Relaxed structures: CuCd2GaSe4

In CuCd2GaSe4, one Ga atom in 4 was replaced by Zn or Pb. All runs used one cell of 32 atoms, in which the atoms and the lattice relaxed.

CuCd2GaSe4 (I-42m), relaxed in PBE (GPAW):
{"group": "I-42m", "cell": {"a": 5.91, "c": 11.927}, "sites": [["Cd", "4d", 0, 0.5, 0.25], ["Cu", "2a", 0, 0, 0], ["Ga", "2b", 0, 0, 0.5], ["Se", "8i", 0.2492, 0.2492, 0.1114]]}

Zn substituting for Ga in CuCd2GaSe4 (I-42m), 1 in 4, relaxed in PBE (GPAW):
{"group": "I-4m2", "cell": {"a": 8.315, "c": 24.022}, "sites": [["Cd", "16j", 0.2468, 0.2524, 0.1244], ["Cu", "4e", 0, 0, 0.2484], ["Cu", "4f", 0, 0.5, 0.0018], ["Ga", "2b", 0, 0, 0.5], ["Ga", "2c", 0, 0.5, 0.25], ["Ga", "2d", 0, 0.5, 0.75], ["Se", "8i", 0, 0.247, 0.3049], ["Se", "8i", 0, 0.25, 0.8066], ["Se", "8i", 0, 0.2518, 0.5557], ["Se", "8i", 0, 0.2522, 0.056], ["Zn", "2a", 0, 0, 0]]}

Pb substituting for Ga in CuCd2GaSe4 (I-42m), 1 in 4, relaxed in PBE (GPAW):
{"group": "I-4m2", "cell": {"a": 8.432, "c": 24.09}, "sites": [["Cd", "16j", 0.243, 0.2444, 0.3724], ["Cu", "4e", 0, 0, 0.2451], ["Cu", "4f", 0, 0.5, 0.5008], ["Ga", "2b", 0, 0, 0.5], ["Ga", "2c", 0, 0.5, 0.25], ["Ga", "2d", 0, 0.5, 0.75], ["Pb", "2a", 0, 0, 0], ["Se", "8i", 0, 0.2439, 0.3016], ["Se", "8i", 0, 0.2495, 0.5561], ["Se", "8i", 0, 0.2534, 0.8072], ["Se", "8i", 0, 0.2802, 0.0635]]}
